Relaxed structures: Mg3GeSe4

In Mg3GeSe4, every Se atom was replaced by S or Te. Each began in the structure of Mg3GeSe4, and the atoms and the lattice relaxed within its symmetry.

Mg3GeSe4 (I-42m), relaxed in WC (GPAW):
{"group": "I-42m", "cell": {"a": 6.022, "c": 12.051}, "sites": [["Ge", "2b", 0, 0, 0.5], ["Mg", "2a", 0, 0, 0], ["Mg", "4d", 0, 0.5, 0.25], ["Se", "8i", 0.2403, 0.2403, 0.871]]}

Mg3GeSe4 (I-42m), relaxed in r2SCAN+rVV10 (our DFT code):
{"group": "I-42m", "cell": {"a": 6.024, "c": 12.033}, "sites": [["Ge", "2b", 0, 0, 0.5], ["Mg", "2a", 0, 0, 0], ["Mg", "4d", 0, 0.5, 0.25], ["Se", "8i", 0.2387, 0.2387, 0.8702]]}

Mg3GeSe4 (I-42m), relaxed in TM (VASP):
{"group": "I-42m", "cell": {"a": 6.008, "c": 12.041}, "sites": [["Ge", "2b", 0, 0, 0.5], ["Mg", "2a", 0, 0, 0], ["Mg", "4d", 0, 0.5, 0.25], ["Se", "8i", 0.2387, 0.2387, 0.8703]]}

Mg3GeS4 (I-42m), relaxed in PBEsol (our DFT code):
{"group": "I-42m", "cell": {"a": 5.749, "c": 11.484}, "sites": [["Ge", "2b", 0, 0, 0.5], ["Mg", "2a", 0, 0, 0], ["Mg", "4d", 0, 0.5, 0.25], ["S", "8i", 0.2383, 0.2383, 0.87]]}

Mg3GeS4 (I-42m), relaxed in WC (GPAW):
{"group": "I-42m", "cell": {"a": 5.747, "c": 11.481}, "sites": [["Ge", "2b", 0, 0, 0.5], ["Mg", "2a", 0, 0, 0], ["Mg", "4d", 0, 0.5, 0.25], ["S", "8i", 0.2383, 0.2383, 0.8701]]}

Mg3GeS4 (I-42m), relaxed in r2SCAN+rVV10 (our DFT code):
{"group": "I-42m", "cell": {"a": 5.755, "c": 11.47}, "sites": [["Ge", "2b", 0, 0, 0.5], ["Mg", "2a", 0, 0, 0], ["Mg", "4d", 0, 0.5, 0.25], ["S", "8i", 0.2369, 0.2369, 0.8694]]}

Mg3GeS4 (I-42m), relaxed in TM (VASP):
{"group": "I-42m", "cell": {"a": 5.754, "c": 11.383}, "sites": [["Ge", "2b", 0, 0, 0.5], ["Mg", "2a", 0, 0, 0], ["Mg", "4d", 0, 0.5, 0.25], ["S", "8i", 0.2367, 0.2367, 0.8693]]}

Mg3GeTe4 (I-42m), relaxed in PBEsol (our DFT code):
{"group": "I-42m", "cell": {"a": 6.495, "c": 13.007}, "sites": [["Ge", "2b", 0, 0, 0.5], ["Mg", "2a", 0, 0, 0], ["Mg", "4d", 0, 0.5, 0.25], ["Te", "8i", 0.2435, 0.2435, 0.8723]]}

Mg3GeTe4 (I-42m), relaxed in WC (GPAW):
{"group": "I-42m", "cell": {"a": 6.49, "c": 13.0}, "sites": [["Ge", "2b", 0, 0, 0.5], ["Mg", "2a", 0, 0, 0], ["Mg", "4d", 0, 0.5, 0.25], ["Te", "8i", 0.2437, 0.2437, 0.8724]]}

Mg3GeTe4 (I-42m), relaxed in r2SCAN+rVV10 (our DFT code):
{"group": "I-42m", "cell": {"a": 6.504, "c": 13.014}, "sites": [["Ge", "2b", 0, 0, 0.5], ["Mg", "2a", 0, 0, 0], ["Mg", "4d", 0, 0.5, 0.25], ["Te", "8i", 0.2424, 0.2424, 0.8718]]}

Mg3GeTe4 (I-42m), relaxed in TM (VASP):
{"group": "I-42m", "cell": {"a": 6.482, "c": 12.989}, "sites": [["Ge", "2b", 0, 0, 0.5], ["Mg", "2a", 0, 0, 0], ["Mg", "4d", 0, 0.5, 0.25], ["Te", "8i", 0.2429, 0.2429, 0.8721]]}

Mg3GeS4 (I-42m), held on the lattice of Mg3GeSe4, relaxed in r2SCAN (our DFT code):
{"group": "I-42m", "cell": {"a": 6.046, "c": 12.078}, "sites": [["Ge", "2b", 0, 0, 0.5], ["Mg", "2a", 0, 0, 0], ["Mg", "4d", 0, 0.5, 0.25], ["S", "8i", 0.2374, 0.2374, 0.8697]]}

Mg3GeS4 (I-42m), held on the lattice of Mg3GeSe4, relaxed in PBEsol (our DFT code):
{"group": "I-42m", "cell": {"a": 6.023, "c": 12.051}, "sites": [["Ge", "2b", 0, 0, 0.5], ["Mg", "2a", 0, 0, 0], ["Mg", "4d", 0, 0.5, 0.25], ["S", "8i", 0.2392, 0.2392, 0.8705]]}

Mg3GeS4 (I-42m), held on the lattice of Mg3GeSe4, relaxed in WC (GPAW):
{"group": "I-42m", "cell": {"a": 6.023, "c": 12.051}, "sites": [["Ge", "2b", 0, 0, 0.5], ["Mg", "2a", 0, 0, 0], ["Mg", "4d", 0, 0.5, 0.25], ["S", "8i", 0.2394, 0.2394, 0.8706]]}

Mg3GeS4 (I-42m), held on the lattice of Mg3GeSe4, relaxed in r2SCAN+rVV10 (our DFT code):
{"group": "I-42m", "cell": {"a": 6.024, "c": 12.033}, "sites": [["Ge", "2b", 0, 0, 0.5], ["Mg", "2a", 0, 0, 0], ["Mg", "4d", 0, 0.5, 0.25], ["S", "8i", 0.2374, 0.2374, 0.8697]]}

Mg3GeS4 (I-42m), held on the lattice of Mg3GeSe4, relaxed in TM (VASP):
{"group": "I-42m", "cell": {"a": 6.008, "c": 12.04}, "sites": [["Ge", "2b", 0, 0, 0.5], ["Mg", "2a", 0, 0, 0], ["Mg", "4d", 0, 0.5, 0.25], ["S", "8i", 0.237, 0.237, 0.8696]]}
